Relaxed structures: CaPb4S5

In CaPb4S5, a fraction x of the Pb atoms was replaced by Sn. Every composition used one cell of 10 atoms with 4 of these sites, and the atoms and the lattice relaxed.

CaPb4S5 (Immm), relaxed in HSE06:
{"group": "Immm", "cell": {"a": 4.177, "b": 5.925, "c": 20.994}, "sites": [["Ca", "2a", 0, 0, 0], ["Pb", "4i", 0, 0, 0.1989], ["Pb", "4i", 0, 0, 0.4012], ["S", "2d", 0, 0.5, 0], ["S", "4j", 0, 0.5, 0.2017], ["S", "4j", 0, 0.5, 0.4063]]}

CaPb4S5 (Immm), relaxed in r2SCAN+rVV10:
{"group": "Immm", "cell": {"a": 4.157, "b": 5.899, "c": 20.91}, "sites": [["Ca", "2a", 0, 0, 0], ["Pb", "4i", 0, 0, 0.1985], ["Pb", "4i", 0, 0, 0.4009], ["S", "2d", 0, 0.5, 0], ["S", "4j", 0, 0.5, 0.2017], ["S", "4j", 0, 0.5, 0.4065]]}

CaSnPb3S5 (Imm2), relaxed in PBEsol:
{"group": "Imm2", "cell": {"a": 4.115, "b": 5.832, "c": 20.666}, "sites": [["Ca", "2a", 0, 0, 0.9989], ["Pb", "2a", 0, 0, 0.1986], ["Pb", "2a", 0, 0, 0.4001], ["Pb", "2a", 0, 0, 0.5997], ["S", "2b", 0, 0.5, 0.0009], ["S", "2b", 0, 0.5, 0.2052], ["S", "2b", 0, 0.5, 0.4039], ["S", "2b", 0, 0.5, 0.5932], ["S", "2b", 0, 0.5, 0.7988], ["Sn", "2a", 0, 0, 0.8007]]}

CaSnPb3S5 (Imm2), relaxed in r2SCAN:
{"group": "Imm2", "cell": {"a": 4.161, "b": 5.898, "c": 20.926}, "sites": [["Ca", "2a", 0, 0, 0.9989], ["Pb", "2a", 0, 0, 0.1987], ["Pb", "2a", 0, 0, 0.3998], ["Pb", "2a", 0, 0, 0.5989], ["S", "2b", 0, 0.5, 0.0012], ["S", "2b", 0, 0.5, 0.2059], ["S", "2b", 0, 0.5, 0.4048], ["S", "2b", 0, 0.5, 0.5932], ["S", "2b", 0, 0.5, 0.7985], ["Sn", "2a", 0, 0, 0.8002]]}

CaSnPb3S5 (Imm2), relaxed in r2SCAN+rVV10:
{"group": "Imm2", "cell": {"a": 4.14, "b": 5.868, "c": 20.819}, "sites": [["Ca", "2a", 0, 0, 0.9989], ["Pb", "2a", 0, 0, 0.1986], ["Pb", "2a", 0, 0, 0.3999], ["Pb", "2a", 0, 0, 0.5994], ["S", "2b", 0, 0.5, 0.0011], ["S", "2b", 0, 0.5, 0.2057], ["S", "2b", 0, 0.5, 0.4045], ["S", "2b", 0, 0.5, 0.5931], ["S", "2b", 0, 0.5, 0.7985], ["Sn", "2a", 0, 0, 0.8005]]}

CaSn2Pb2S5 (Imm2), relaxed in PBEsol:
{"group": "Imm2", "cell": {"a": 4.093, "b": 5.802, "c": 20.565}, "sites": [["Ca", "2a", 0, 0, 0.9991], ["Pb", "2a", 0, 0, 0.1979], ["Pb", "2a", 0, 0, 0.4007], ["S", "2b", 0, 0.5, 0.0048], ["S", "2b", 0, 0.5, 0.2024], ["S", "2b", 0, 0.5, 0.4038], ["S", "2b", 0, 0.5, 0.5936], ["S", "2b", 0, 0.5, 0.7999], ["Sn", "2a", 0, 0, 0.5987], ["Sn", "2a", 0, 0, 0.799]]}

CaSn2Pb2S5 (Imm2), relaxed in r2SCAN:
{"group": "Imm2", "cell": {"a": 4.135, "b": 5.865, "c": 20.879}, "sites": [["Ca", "2a", 0, 0, 0.999], ["Pb", "2a", 0, 0, 0.1971], ["Pb", "2a", 0, 0, 0.3989], ["S", "2b", 0, 0.5, 0.0061], ["S", "2b", 0, 0.5, 0.2049], ["S", "2b", 0, 0.5, 0.4057], ["S", "2b", 0, 0.5, 0.5939], ["S", "2b", 0, 0.5, 0.7999], ["Sn", "2a", 0, 0, 0.5967], ["Sn", "2a", 0, 0, 0.7979]]}

CaSn2Pb2S5 (Imm2), relaxed in r2SCAN+rVV10:
{"group": "Imm2", "cell": {"a": 4.115, "b": 5.837, "c": 20.748}, "sites": [["Ca", "2a", 0, 0, 0.9991], ["Pb", "2a", 0, 0, 0.1974], ["Pb", "2a", 0, 0, 0.3996], ["S", "2b", 0, 0.5, 0.0056], ["S", "2b", 0, 0.5, 0.204], ["S", "2b", 0, 0.5, 0.405], ["S", "2b", 0, 0.5, 0.5937], ["S", "2b", 0, 0.5, 0.7998], ["Sn", "2a", 0, 0, 0.5976], ["Sn", "2a", 0, 0, 0.7984]]}

CaSn3PbS5 (Imm2), relaxed in PBEsol:
{"group": "Imm2", "cell": {"a": 4.071, "b": 5.77, "c": 20.443}, "sites": [["Ca", "2a", 0, 0, 0.0012], ["Pb", "2a", 0, 0, 0.8006], ["S", "2b", 0, 0.5, 0.1964], ["S", "2b", 0, 0.5, 0.406], ["S", "2b", 0, 0.5, 0.5971], ["S", "2b", 0, 0.5, 0.7989], ["S", "2b", 0, 0.5, 0.9987], ["Sn", "2a", 0, 0, 0.2002], ["Sn", "2a", 0, 0, 0.4022], ["Sn", "2a", 0, 0, 0.5988]]}

CaSn3PbS5 (Imm2), relaxed in r2SCAN:
{"group": "Imm2", "cell": {"a": 4.114, "b": 5.833, "c": 20.725}, "sites": [["Ca", "2a", 0, 0, 0.0015], ["Pb", "2a", 0, 0, 0.8016], ["S", "2b", 0, 0.5, 0.196], ["S", "2b", 0, 0.5, 0.4058], ["S", "2b", 0, 0.5, 0.5959], ["S", "2b", 0, 0.5, 0.7967], ["S", "2b", 0, 0.5, 0.9971], ["Sn", "2a", 0, 0, 0.201], ["Sn", "2a", 0, 0, 0.4039], ["Sn", "2a", 0, 0, 0.6005]]}

CaSn3PbS5 (Imm2), relaxed in r2SCAN+rVV10:
{"group": "Imm2", "cell": {"a": 4.095, "b": 5.806, "c": 20.603}, "sites": [["Ca", "2a", 0, 0, 0.0013], ["Pb", "2a", 0, 0, 0.8011], ["S", "2b", 0, 0.5, 0.1963], ["S", "2b", 0, 0.5, 0.406], ["S", "2b", 0, 0.5, 0.5965], ["S", "2b", 0, 0.5, 0.7977], ["S", "2b", 0, 0.5, 0.9978], ["Sn", "2a", 0, 0, 0.2006], ["Sn", "2a", 0, 0, 0.403], ["Sn", "2a", 0, 0, 0.5997]]}

CaSn4S5 (Immm), relaxed in PBEsol:
{"group": "Immm", "cell": {"a": 4.048, "b": 5.734, "c": 20.353}, "sites": [["Ca", "2a", 0, 0, 0], ["S", "2d", 0, 0.5, 0], ["S", "4j", 0, 0.5, 0.2002], ["S", "4j", 0, 0.5, 0.4032], ["Sn", "4i", 0, 0, 0.2005], ["Sn", "4i", 0, 0, 0.401]]}

CaSn4S5 (Immm), relaxed in r2SCAN:
{"group": "Immm", "cell": {"a": 4.1, "b": 5.798, "c": 20.569}, "sites": [["Ca", "2a", 0, 0, 0], ["S", "2d", 0, 0.5, 0], ["S", "4j", 0, 0.5, 0.2008], ["S", "4j", 0, 0.5, 0.4037], ["Sn", "4i", 0, 0, 0.2006], ["Sn", "4i", 0, 0, 0.401]]}

CaSn4S5 (Immm), relaxed in r2SCAN+rVV10:
{"group": "Immm", "cell": {"a": 4.079, "b": 5.771, "c": 20.474}, "sites": [["Ca", "2a", 0, 0, 0], ["S", "2d", 0, 0.5, 0], ["S", "4j", 0, 0.5, 0.2007], ["S", "4j", 0, 0.5, 0.4036], ["Sn", "4i", 0, 0, 0.2005], ["Sn", "4i", 0, 0, 0.4009]]}
